Computed properties of Al2B4AsP3Sb2 (Cm)

Al2B4AsP3Sb2 was built from GaB2P2Sb (P3m1; itself made from BP by substitution) by replacing Ga by Al, then replacing 25% of the P by As in an ordered pattern.

Method
Structure relaxed by HSE06 in our DFT code. Relaxed separately: r2SCAN (our DFT code) and the machine-learned potential PET-OMAD-S.

Computing times, on virtual CPUs of a shared AMD EPYC server
Method | k-points | One run
HSE06 (our DFT code) | 4×4×4 | 1.9 min on 2 CPUs
r2SCAN (our DFT code) | 7×7×7 | 4.1 min on 1 CPU
revTPSS (VASP) | 7×7×7 | not given
PET-OMAD-S | n/a | under 1 s on 1 CPU
One run is the wall time to compute the 12-atom cell from scratch, at fixed geometry with those k-points, plus any analysis of its bands, orbitals and charges, which differs between methods. Semilocal runs correct the energies, forces and stresses of HSE06 (our DFT code) for a coarse k-mesh, and a single run's time leaves them out.

Spin-orbit coupling is left out of the properties listed below, though the crystal holds Sb. The formation energy's elemental references include orthorhombic P. The HSE06 k-mesh is coarse, which can put its gap about 0.05 eV off.

Structure
The crystal is monoclinic, Cm (No. 8), with a = 19.072 Å, b = 3.616 Å, c = 6.266 Å, β = 109.2°. Its sites are B 2a (0.6676, 0, 0.345), 2a (0.1671, 0, 0.823), 2a (0.8362, 0, 0.170), 2a (0.3380, 0, 0.670); As 2a (0.1324, 0, 0.135); P 2a (0.6331, 0, 0.630), 2a (0.9457, 0, 0.281), 2a (0.4469, 0, 0.778); Al 2a (0.9963, 0, 0.998), 2a (0.4999, 0, 0.498); Sb 2a (0.7934, 0, 0.462), 2a (0.2934, 0, 0.958).

Properties
Band gap (eV): HSE06 gives 1.08, r2SCAN gives 0.69
Formation energy (eV/atom): HSE06 gives −0.065, r2SCAN gives −0.065, PET-OMAD-S gives 0.005
Volume per atom (Å³): HSE06 gives 17.01, r2SCAN gives 17.17, PET-OMAD-S gives 16.90
Bulk modulus (GPa): HSE06 gives 109, r2SCAN gives 105, PET-OMAD-S gives 101

In HSE06 the gap is indirect. PBEsol in our DFT code disagrees on the band gap, giving 0.31 eV. LDA in the program GPAW disagrees on the band gap, giving 0.39 eV.

Stability
At 0 K, PBEsol in our DFT code finds no imaginary vibration at the zone centre. Its HSE06 energy of mixing from AlB2P2Sb and AlB2As2Sb in the P3m1 structure is −25 meV/atom.